Relaxed structures: ScGaAl2O6

One point defect at a time was put into ScGaAl2O6: Al vacancy (site 2 of 2); Al-on-Sc antisite. The perfect cell has 40 atoms. Its lattice was held, and the atoms relaxed.

ScGaAl2O6 (R3), relaxed in PBE (VASP):
{"group": "R3", "cell": {"a": 5.088, "c": 13.525}, "sites": [["Al", "3a", 0, 0, 0.4972], ["Al", "3a", 0, 0, 0.6951], ["Ga", "3a", 0, 0, 0.0057], ["O", "9b", 0.0007, 0.694, 0.4129], ["O", "9b", 0.0296, 0.4021, 0.2589], ["Sc", "3a", 0, 0, 0.2868]]}

A neutral Al vacancy (site 2 of 2) in ScGaAl2O6 (R3), 40-atom cell, spin-polarized, relaxed in PBE (VASP):
{"group": "R3", "cell": {"a": 10.177, "c": 13.525}, "sites": [["Al", "3a", 0, 0, 0.5081], ["Al", "9b", 0.1662, 0.825, 0.8328], ["Al", "9b", 0.1669, 0.334, 0.0297], ["Ga", "3a", 0, 0, 0.9943], ["Ga", "9b", 0.1665, 0.83, 0.3387], ["O", "9b", 0.0154, 0.6803, 0.7457], ["O", "9b", 0.0194, 0.2126, 0.7454], ["O", "9b", 0.0306, 0.8486, 0.9224], ["O", "9b", 0.0398, 0.3543, 0.927], ["O", "9b", 0.148, 0.6795, 0.9273], ["O", "9b", 0.1535, 0.0004, 0.4157], ["O", "9b", 0.1647, 0.1392, 0.5848], ["O", "9b", 0.1692, 0.4925, 0.7466], ["Sc", "3a", 0, 0, 0.2954], ["Sc", "9b", 0.0067, 0.5013, 0.2862]]}

A neutral Al-on-Sc antisite in ScGaAl2O6 (R3), 40-atom cell, relaxed in PBE (VASP):
{"group": "R3", "cell": {"a": 10.177, "c": 13.525}, "sites": [["Al", "3a", 0, 0, 0.3069], ["Al", "3a", 0, 0, 0.5015], ["Al", "3a", 0, 0, 0.6992], ["Al", "9b", 0.1673, 0.3365, 0.0265], ["Al", "9b", 0.1704, 0.342, 0.83], ["Ga", "3a", 0, 0, 0.0057], ["Ga", "9b", 0.003, 0.5022, 0.0041], ["O", "9b", 0.0007, 0.1501, 0.4131], ["O", "9b", 0.0134, 0.6769, 0.7456], ["O", "9b", 0.014, 0.182, 0.7464], ["O", "9b", 0.0341, 0.3547, 0.9242], ["O", "9b", 0.0368, 0.8479, 0.9237], ["O", "9b", 0.1532, 0.1329, 0.5932], ["O", "9b", 0.1656, 0.4859, 0.7419], ["O", "9b", 0.1671, 0.6809, 0.9272], ["Sc", "9b", 0.0001, 0.4987, 0.2862]]}
